Crystal record: Ag3SnTe4 (Pmn21)

Ag3SnTe4 was derived from Ag3SiTe4 (Pmn21) by replacing Si by Sn.

How was it computed?
The geometry is from r2SCAN (VASP, 500 eV cutoff) under symmetry constraints. Single-point runs followed with the hybrid HSE06 (VASP). Values from PBEsol (VASP) and the machine-learned potential SevenNet-l3i5 follow a separate relaxation.

Computing times, on virtual CPUs of a shared AMD EPYC server
Method | k-points | One run
r2SCAN (VASP) | 4×4×4 | 3.5 min on 16 CPUs
PBEsol (VASP) | 4×4×4 | 3 min on 8 CPUs
mBEEF (VASP) | 4×4×4 | 3.3 min on 12 CPUs
HSE06 (VASP) | 4×4×4 | 44 min on 16 CPUs
SevenNet-l3i5 | n/a | under 1 s on 1 CPU
One run is the wall time to compute the 16-atom cell from scratch, at fixed geometry with those k-points, plus any analysis of its bands, orbitals and charges, which differs between methods. HSE06 (VASP) takes its exact exchange from every second k-point along each axis.

HSE06 tends to make a metal's bands too wide and its moments too large, so a GGA is often nearer to measurement. The density of states is a broadened average over interpolated bands, and can be 20% or more from the value at the Fermi level itself.

Where are the atoms?
data_Ag3SnTe4
_symmetry_space_group_name_H-M 'Pmn21'
_symmetry_Int_Tables_number 31
_cell_length_a 8.897
_cell_length_b 7.805
_cell_length_c 7.525
_cell_angle_alpha 90
_cell_angle_beta 90
_cell_angle_gamma 90
loop_
_atom_site_label
_atom_site_fract_x
_atom_site_fract_y
_atom_site_fract_z
Sn1 0 0.1661 0.5033
Ag1 0 0.8398 0.0028
Ag2 0.2516 0.3302 0.0092
Te1 0 0.8326 0.3698
Te2 0 0.1702 0.8754
Te3 0.2524 0.3386 0.3753

What does the calculation predict?
Property | r2SCAN | HSE06 | PBEsol | SevenNet-l3i5
Formation energy (eV/atom) | −0.132 | n/a | −0.051 | −0.132
Volume per atom (Å³) | 32.66 | n/a | 31.50 | 33.95
Bulk modulus (GPa) | n/a | n/a | n/a | 36
Density of states within 0.4 eV of E_F (states/eV per atom) | 0.49 | 0.40 | 0.45 | n/a

It has no band gap in r2SCAN, and the states at the Fermi level are mainly Te p and Ag d. It has none in HSE06 either.

What is known of its stability?
At 0 K, SevenNet-l3i5 finds no imaginary vibration in a supercell of 64 atoms.